Li2V3InO8 (C2/m)

The starting structure is that of Li2Mn3SbO8 (C2/m), with Mn replaced by V, and Sb replaced by In.

VASP relaxed the atoms and the lattice in PBE+U, with PBE PAW potentials (Li_sv, O, V_pv, In_d), a 520 eV cutoff, Gaussian smearing of 0.05 eV, U = 3.25 eV on V d and 5×5×5 k-points along the computed cell's own vectors. r2SCAN was run once at that geometry, with no U, from the same starting spins. The spins are collinear and spin–orbit coupling is left out, so no moment has an orbital part. An atom's moment is the part within a sphere round it, so the atoms' moments needn't add up to the cell's. In a test, such moments on V to Ni lay typically 0.2 to 0.4 μB from measured ordered moments. In a test, a search of spin orders like the one below ended with antiparallel spins for three in four known antiferromagnets, and with parallel ones for seven in eight ferromagnets.

Computing times, on virtual CPUs of a shared server
Method | k-points | Work | Runs | Total CPU time
PBE+U (VASP) | 5×5×5 | 1 cell of 14 atoms, relaxed | 5 | 3.3 h
r2SCAN (VASP) | 5×5×5 | 1 cell of 14 atoms, fixed geometry | 1 | 58 min
A total includes any relaxation, mostly from another method's geometry, and further runs for band edges, spin states, other properties or references, whose cells and meshes can differ.

The PBE+U formation energy is against the pure elements, each relaxed by the same method but with no U on V. It includes the fitted corrections of Wang et al. (2021) that the Materials Project uses: −0.687 eV for each O and −1.700 eV for each V. In a test on known compounds, such values lay typically 0.05 eV per atom from measured enthalpies, and over 0.18 in one case of ten. It doesn't show whether the crystal is stable against other compounds.

The crystal is monoclinic (C2/m). Its 14-atom cell in fractional coordinates:
a, b, c = 5.969, 5.969, 6.319 Å; α, β, γ = 119.44°, 119.44°, 60.94°
Li 0.6126 0.6126 0.3422
Li 0.3874 0.3874 0.6578
O 0.7606 0.7606 0.7992
O 0.2394 0.2394 0.2008
O 0.7455 0.7455 0.2067
O 0.7431 0.2117 0.2165
O 0.2117 0.7431 0.2165
O 0.7883 0.2569 0.7835
O 0.2569 0.7883 0.7835
O 0.2545 0.2545 0.7933
V 0.5 0 0
V 0 0.5 0
V 0 0 0
In 0 0 0.5

Spin moments in μB, in the same order of atoms:
PBE+U: 0.00 0.00 −0.01 −0.01 0.00 −0.03 −0.03 −0.03 −0.03 0.00 1.05 1.05 1.86 0.01
r2SCAN: 0.00 0.00 −0.02 −0.02 0.02 −0.03 −0.03 −0.03 −0.03 0.02 1.11 1.11 1.67 0.01

Property | Method and value
Net spin moment of the 14-atom cell | PBE+U gives 4.00 μB, r2SCAN gives 4.00 μB
Formation energy | PBE+U gives −2.372 eV/atom
Volume | PBE+U gives 11.55 Å³ per atom

In PBE+U the state given has parallel spins, and a gap at the computed k-points. Its spins started with sizes of 3 μB on V. The crystal was first relaxed from a start with parallel spins, and two other patterns of signs were then tried at that geometry. The first state is the one given. The nearest other had antiparallel spins that don't cancel, with a net moment of 2.00 μB for this cell, and lay 5 meV per atom of V above it. So small a difference leaves the true order open. The relaxation kept the symmetry of the atoms and their starting spins. Any distortions of under 0.02 Å were then averaged out.